Relaxed structures: NaFeF3

A uniaxial stress strained NaFeF3 along [010]. Positive strain is tensile. The atoms and the rest of the lattice relaxed, so that the only stress is the imposed one.

NaFeF3 (Cmcm), spin-polarized, relaxed in PBEsol (VASP):
{"group": "Cmcm", "cell": {"a": 2.933, "b": 10.457, "c": 7.457}, "sites": [["F", "4c", 0, 0.0756, 0.75], ["F", "8f", 0, 0.365, 0.5625], ["Fe", "4a", 0, 0, 0], ["Na", "4c", 0, 0.254, 0.25]]}

NaFeF3 (Cmcm), spin-polarized, relaxed in LDA (SIESTA):
{"group": "Cmcm", "cell": {"a": 2.883, "b": 10.189, "c": 7.314}, "sites": [["F", "4c", 0, 0.0781, 0.75], ["F", "8f", 0, 0.3628, 0.5627], ["Fe", "4a", 0, 0, 0], ["Na", "4c", 0, 0.2539, 0.25]]}

NaFeF3 (Cmcm), -2% uniaxial strain along [010], spin-polarized, relaxed in PBEsol (VASP):
{"group": "Cmcm", "cell": {"a": 2.963, "b": 10.248, "c": 7.496}, "sites": [["F", "4c", 0, 0.075, 0.75], ["F", "8f", 0, 0.3643, 0.5623], ["Fe", "4a", 0, 0, 0], ["Na", "4c", 0, 0.2537, 0.25]]}

NaFeF3 (Cmcm), -2% uniaxial strain along [010], spin-polarized, relaxed in LDA (SIESTA):
{"group": "Cmcm", "cell": {"a": 2.909, "b": 9.985, "c": 7.363}, "sites": [["F", "4c", 0, 0.0771, 0.75], ["F", "8f", 0, 0.362, 0.5625], ["Fe", "4a", 0, 0, 0], ["Na", "4c", 0, 0.2536, 0.25]]}

NaFeF3 (Cmcm), -1% uniaxial strain along [010], spin-polarized, relaxed in PBEsol (VASP):
{"group": "Cmcm", "cell": {"a": 2.948, "b": 10.353, "c": 7.476}, "sites": [["F", "4c", 0, 0.0753, 0.75], ["F", "8f", 0, 0.3646, 0.5624], ["Fe", "4a", 0, 0, 0], ["Na", "4c", 0, 0.2539, 0.25]]}

NaFeF3 (Cmcm), -1% uniaxial strain along [010], spin-polarized, relaxed in LDA (SIESTA):
{"group": "Cmcm", "cell": {"a": 2.896, "b": 10.087, "c": 7.337}, "sites": [["F", "4c", 0, 0.0777, 0.75], ["F", "8f", 0, 0.3625, 0.5626], ["Fe", "4a", 0, 0, 0], ["Na", "4c", 0, 0.2537, 0.25]]}

NaFeF3 (Cmcm), +1% uniaxial strain along [010], spin-polarized, relaxed in PBEsol (VASP):
{"group": "Cmcm", "cell": {"a": 2.918, "b": 10.562, "c": 7.436}, "sites": [["F", "4c", 0, 0.0758, 0.75], ["F", "8f", 0, 0.3653, 0.5626], ["Fe", "4a", 0, 0, 0], ["Na", "4c", 0, 0.2542, 0.25]]}

NaFeF3 (Cmcm), +1% uniaxial strain along [010], spin-polarized, relaxed in LDA (SIESTA):
{"group": "Cmcm", "cell": {"a": 2.871, "b": 10.291, "c": 7.292}, "sites": [["F", "4c", 0, 0.0785, 0.75], ["F", "8f", 0, 0.3633, 0.5629], ["Fe", "4a", 0, 0, 0], ["Na", "4c", 0, 0.254, 0.25]]}

NaFeF3 (Cmcm), +2% uniaxial strain along [010], spin-polarized, relaxed in PBEsol (VASP):
{"group": "Cmcm", "cell": {"a": 2.905, "b": 10.667, "c": 7.417}, "sites": [["F", "4c", 0, 0.0759, 0.75], ["F", "8f", 0, 0.3656, 0.5626], ["Fe", "4a", 0, 0, 0], ["Na", "4c", 0, 0.2543, 0.25]]}

NaFeF3 (Cmcm), +2% uniaxial strain along [010], spin-polarized, relaxed in LDA (SIESTA):
{"group": "Cmcm", "cell": {"a": 2.858, "b": 10.393, "c": 7.271}, "sites": [["F", "4c", 0, 0.0788, 0.75], ["F", "8f", 0, 0.3637, 0.5629], ["Fe", "4a", 0, 0, 0], ["Na", "4c", 0, 0.2542, 0.25]]}

NaFeF3 (Cmcm), +2% uniaxial strain along [010], other dimensions held, spin-polarized, relaxed in PBEsol (VASP):
{"group": "Cmcm", "cell": {"a": 2.933, "b": 10.667, "c": 7.456}, "sites": [["F", "4c", 0, 0.0756, 0.75], ["F", "8f", 0, 0.3665, 0.5623], ["Fe", "4a", 0, 0, 0], ["Na", "4c", 0, 0.2544, 0.25]]}

NaFeF3 (Cmcm), +2% uniaxial strain along [010], other dimensions held, spin-polarized, relaxed in LDA (SIESTA):
{"group": "Cmcm", "cell": {"a": 2.883, "b": 10.393, "c": 7.314}, "sites": [["F", "4c", 0, 0.0784, 0.75], ["F", "8f", 0, 0.3645, 0.5627], ["Fe", "4a", 0, 0, 0], ["Na", "4c", 0, 0.2543, 0.25]]}
